BaSr3Pd4Te4 (C2)

BaSr3Pd4Te4 was derived from BaPdTe (I41md) by replacing 75% of the Ba by Sr in an ordered pattern.

HSE06: hybrid DFT (VASP), gave the structure
r2SCAN: meta-GGA DFT (VASP), relaxed for itself
MACE-MPA-0: machine-learned potential, relaxed for itself

Computing times, on virtual CPUs of a shared Intel Xeon server
Method | k-points | One run
HSE06 (VASP) | 2×2×2 | 6.1 min on 12 CPUs
r2SCAN (VASP) | 4×4×4 | 3.7 min on 4 CPUs
MGGAC (VASP) | 4×4×4 | 18 min on 2 CPUs
PBE0 (VASP) | 2×2×2 | 5.5 min on 8 CPUs
MACE-MPA-0 | n/a | under 1 s on 1 CPU
One run is the wall time to compute the 12-atom cell from scratch, at fixed geometry with those k-points, plus any analysis of its bands, orbitals and charges, which differs between methods. Semilocal runs correct the energies, forces and stresses of HSE06 (VASP) for a coarse k-mesh, and a single run's time leaves them out.

Spin-orbit coupling is left out of the properties listed below, though the crystal holds Te. The HSE06 k-mesh is coarse, which can put its gap about 0.1 eV off.

Monoclinic, C2 (No. 5), with a = 6.405 Å, b = 16.262 Å, c = 6.403 Å, β = 90.3°
Pd 2a (0, 0.4188, 0), 2b (0, 0.9192, 1/2), 4c (0.253, 0.1691, 0.253)
Te 2b (0, 0.0845, 1/2), 2a (0, 0.5844, 0), 4c (0.246, 0.3323, 0.255)
Ba 2a (0, 0.9981, 0)
Sr 2b (0, 0.4994, 1/2), 4c (0.249, 0.7486, 0.249)

Band gap (eV): HSE06 gives 0.77, r2SCAN gives 0.35
Formation energy (eV/atom): HSE06 gives −1.386, r2SCAN gives −1.283, MACE-MPA-0 gives −1.165
Volume per atom (Å³): HSE06 gives 27.79, r2SCAN gives 27.86, MACE-MPA-0 gives 28.86
Bulk modulus (GPa): MACE-MPA-0 gives 47
Harmonic-mean hole mass (m_e): r2SCAN gives 0.42

In HSE06 the gap is indirect. PBE0 typically makes a semiconductor's gap 0.5 eV too wide. The hybrid PBE0 in the program VASP disagrees on the band gap, giving 1.41 eV. PBEsol in the program GPAW disagrees on the band gap, giving 0.08 eV.

At 0 K, MACE-MPA-0 finds no imaginary vibration in a supercell of 48 atoms. Its HSE06 energy of mixing from BaPdTe and SrPdTe in the I41md structure is +4 meV/atom.